Crystal record: Y4InSe3 (I4/mmm)

The starting structure is a calculated one from the Alexandria database (agm002355295).

Our DFT code relaxed the cell in r2SCAN, with our DFT code's soft PAW datasets, plane waves to 500 eV, Gaussian smearing of 0.1 eV. A copy was also relaxed with PBEsol (our DFT code) and the machine-learned potential PET-OMat-S.

Computing times, on virtual CPUs of a shared AMD EPYC server
Method | k-points | One run
r2SCAN (our DFT code) | 8×8×8 | 58 s on 1 CPU
r2SCAN (VASP) | 8×8×8 | not given
PBEsol (our DFT code) | 8×8×8 | 35 s on 1 CPU
r2SCAN+rVV10 (our DFT code) | 8×8×8 | 34 s on 1 CPU
HSE06 (our DFT code) | 8×8×8 | 40 s on 16 CPUs
PET-OMat-S | n/a | under 1 s on 1 CPU
One run is the wall time to compute the 8-atom cell from scratch, at fixed geometry with those k-points, plus any analysis of its bands, orbitals and charges, which differs between methods.

The density of states is a broadened average over interpolated bands, and can be 20% or more from the value at the Fermi level itself.

The crystal is tetragonal, I4/mmm (No. 139), with a = 5.891 Å, c = 11.787 Å. Its sites are Se 2b (0, 0, 1/2), 4d (0, 1/2, 1/4); Y 4c (0, 1/2, 0), 4e (0, 0, 0.2525); In 2a (0, 0, 0).

Property | Method and value
Formation energy (eV/atom) | r2SCAN gives −1.700, PBEsol gives −1.520, PET-OMat-S gives −1.449
Volume per atom (Å³) | r2SCAN gives 25.57, PBEsol gives 24.51, PET-OMat-S gives 25.72
Bulk modulus (GPa) | PBEsol gives 74, PET-OMat-S gives 65
Density of states at E_F (states/eV per atom) | r2SCAN gives 0.27, PBEsol gives 0.29
Shear modulus (GPa) | PBEsol gives 41, PET-OMat-S gives 34
Debye temperature from elasticity (K) | PBEsol gives 300, PET-OMat-S gives 274
Highest phonon at Γ (cm⁻¹) | PBEsol gives 213, PET-OMat-S gives 196

It has no band gap in r2SCAN, and the states at the Fermi level are mainly Y d. It has none in HSE06 either.

At 0 K, PBEsol finds no imaginary vibration at the zone centre.